Relaxed structures: AgBr3

In AgBr3, every Ag atom was replaced by Cu or Au. Each began in the structure of AgBr3, and the atoms and the lattice relaxed within its symmetry.

AgBr3 (R-3m), relaxed in r2SCAN (VASP):
{"group": "R-3m", "cell": {"a": 4.233, "c": 24.237}, "sites": [["Ag", "3a", 0, 0, 0], ["Br", "3b", 0, 0, 0.5], ["Br", "6c", 0, 0, 0.394]]}

AgBr3 (R-3m), relaxed in PBEsol (Quantum ESPRESSO):
{"group": "R-3m", "cell": {"a": 4.181, "c": 23.895}, "sites": [["Ag", "3a", 0, 0, 0], ["Br", "3b", 0, 0, 0.5], ["Br", "6c", 0, 0, 0.3928]]}

CuBr3 (R-3m), unstable to distortion according to a learned potential, relaxed in r2SCAN (VASP):
{"group": "R-3m", "cell": {"a": 3.892, "c": 24.037}, "sites": [["Br", "3b", 0, 0, 0.5], ["Br", "6c", 0, 0, 0.3907], ["Cu", "3a", 0, 0, 0]]}

CuBr3 (R-3m), unstable to distortion according to a learned potential, relaxed in PBEsol (Quantum ESPRESSO):
{"group": "R-3m", "cell": {"a": 3.836, "c": 23.802}, "sites": [["Br", "3b", 0, 0, 0.5], ["Br", "6c", 0, 0, 0.3901], ["Cu", "3a", 0, 0, 0]]}

AuBr3 (R-3m), unstable to distortion according to a learned potential, relaxed in r2SCAN (VASP):
{"group": "R-3m", "cell": {"a": 4.127, "c": 24.787}, "sites": [["Au", "3a", 0, 0, 0], ["Br", "3b", 0, 0, 0.5], ["Br", "6c", 0, 0, 0.3946]]}

AuBr3 (R-3m), unstable to distortion according to a learned potential, relaxed in PBEsol (Quantum ESPRESSO):
{"group": "R-3m", "cell": {"a": 4.076, "c": 24.511}, "sites": [["Au", "3a", 0, 0, 0], ["Br", "3b", 0, 0, 0.5], ["Br", "6c", 0, 0, 0.3935]]}

CuBr3 (R-3m), held on the lattice of AgBr3, relaxed in r2SCAN (VASP):
{"group": "R-3m", "cell": {"a": 4.234, "c": 24.237}, "sites": [["Br", "3b", 0, 0, 0.5], ["Br", "6c", 0, 0, 0.3893], ["Cu", "3a", 0, 0, 0]]}

CuBr3 (R-3m), held on the lattice of AgBr3, relaxed in PBEsol (Quantum ESPRESSO):
{"group": "R-3m", "cell": {"a": 4.18, "c": 23.898}, "sites": [["Br", "3b", 0, 0, 0.5], ["Br", "6c", 0, 0, 0.3882], ["Cu", "3a", 0, 0, 0]]}
